Relaxed structures: VF3

The amount of Hf in VF3 was varied, by putting it in place of one V atom in cells of 32 and 16 atoms. In each cell the atoms and the lattice relaxed.

VF3 (R-3c), spin-polarized, relaxed in PBE (GPAW):
{"group": "R-3c", "cell": {"a": 5.264, "c": 13.565}, "sites": [["F", "18e", 0, 0.41, 0.25], ["V", "6b", 0, 0, 0]]}

VF3 (R-3c), spin-polarized, relaxed in BLYP (SIESTA):
{"group": "R-3c", "cell": {"a": 5.196, "c": 13.648}, "sites": [["F", "18e", 0, 0.3927, 0.75], ["V", "6b", 0, 0, 0]]}

Hf substituting for V in VF3 (R-3c), 12.5% Hf, spin-polarized, relaxed in PBE (GPAW):
{"group": "R-3", "cell": {"a": 10.744, "c": 13.694}, "sites": [["F", "18f", 0.0055, 0.7911, 0.7439], ["F", "18f", 0.0099, 0.7171, 0.2419], ["F", "18f", 0.0267, 0.8624, 0.4152], ["F", "18f", 0.0546, 0.1676, 0.9176], ["Hf", "3b", 0, 0, 0.5], ["V", "3a", 0, 0, 0], ["V", "9d", 0, 0.5, 0.5], ["V", "9e", 0, 0.5, 0]]}

Hf substituting for V in VF3 (R-3c), 12.5% Hf, spin-polarized, relaxed in BLYP (SIESTA):
{"group": "R-3", "cell": {"a": 10.564, "c": 13.817}, "sites": [["F", "18f", 0.0039, 0.8008, 0.7453], ["F", "18f", 0.009, 0.7056, 0.2436], ["F", "18f", 0.0182, 0.8542, 0.4154], ["F", "18f", 0.0405, 0.1677, 0.9175], ["Hf", "3b", 0, 0, 0.5], ["V", "3a", 0, 0, 0], ["V", "9d", 0, 0.5, 0.5], ["V", "9e", 0, 0.5, 0]]}

Hf substituting for V in VF3 (R-3c), 25% Hf, spin-polarized, relaxed in PBE (GPAW):
{"group": "R-3", "cell": {"a": 5.548, "c": 27.651}, "sites": [["F", "18f", 0.0029, 0.5584, 0.8756], ["F", "18f", 0.0065, 0.4421, 0.6257], ["Hf", "3b", 0, 0, 0.5], ["V", "3a", 0, 0, 0], ["V", "6c", 0, 0, 0.2554]]}

Hf substituting for V in VF3 (R-3c), 25% Hf, spin-polarized, relaxed in BLYP (SIESTA):
{"group": "R-3", "cell": {"a": 5.456, "c": 27.795}, "sites": [["F", "18f", 0.0029, 0.4178, 0.3756], ["F", "18f", 0.0065, 0.5941, 0.1259], ["Hf", "3a", 0, 0, 0], ["V", "3b", 0, 0, 0.5], ["V", "6c", 0, 0, 0.2442]]}
